Sr2IrPtCN (F222)

This crystal was built from Sr2IrPtN2 (Pmmm) by replacing 50% of the N by C in an ordered pattern.

r2SCAN: meta-GGA DFT (our DFT code), gave the structure
HSE06: hybrid DFT (our DFT code), relaxed for itself
PBEsol: plane-wave DFT (our DFT code), relaxed for itself
MACE-MPA-0: machine-learned potential, relaxed for itself

Computing times, on virtual CPUs of a shared AMD EPYC server
Method | k-points | One run
r2SCAN (our DFT code) | 7×7×7 | 3.2 min on 1 CPU
PBEsol (our DFT code) | 7×7×7 | 2.2 min on 1 CPU
MS-B86bl (VASP) | 7×7×7 | not given
r2SCAN+SOC (our DFT code) | 7×7×7 | 2.1 min on 4 CPUs
HISS (our DFT code) | 7×7×7 | 78 s on 12 CPUs
HSE06 (our DFT code) | 7×7×7 | 77 s on 12 CPUs
MACE-MPA-0 | n/a | under 1 s on 1 CPU
One run is the wall time to compute the 12-atom cell from scratch, at fixed geometry with those k-points, plus any analysis of its bands, orbitals and charges, which differs between methods.

The formation energy's elemental references include diamond-cubic C. HSE06 tends to make a metal's bands too wide and its moments too large, so a GGA is often nearer to measurement. The density of states is a broadened average over interpolated bands, and can be 20% or more from the value at the Fermi level itself.

Property | r2SCAN | HSE06 | PBEsol | MACE-MPA-0
Formation energy (eV/atom) | −0.587 | −0.458 | −0.452 | −0.433
Volume per atom (Å³) | 19.25 | 19.19 | 18.75 | 19.78
Bulk modulus (GPa) | n/a | n/a | 107 | 88
Density of states within 0.4 eV of E_F (states/eV per atom) | 0.30 | 0.23 | 0.32 | n/a
Shear modulus (GPa) | n/a | n/a | 49 | 33
Debye temperature from elasticity (K) | n/a | n/a | 298 | 247

It has no band gap in r2SCAN. It has none in HISS or HSE06 either.

At 0 K, r2SCAN finds no imaginary vibration at the zone centre.

data_Sr2IrPtCN
_symmetry_space_group_name_H-M 'F222'
_symmetry_Int_Tables_number 22
_cell_length_a 7.628
_cell_length_b 7.633
_cell_length_c 15.866
_cell_angle_alpha 90
_cell_angle_beta 90
_cell_angle_gamma 90
loop_
_atom_site_label
_atom_site_fract_x
_atom_site_fract_y
_atom_site_fract_z
C1 0 0 0.5
N1 0 0 0
C2 0.25 0.25 0.25
N2 0.25 0.25 0.75
Sr1 0.255 0.0021 0.6286
Ir1 0.0044 0.25 0.25
Pt1 0 0.2562 0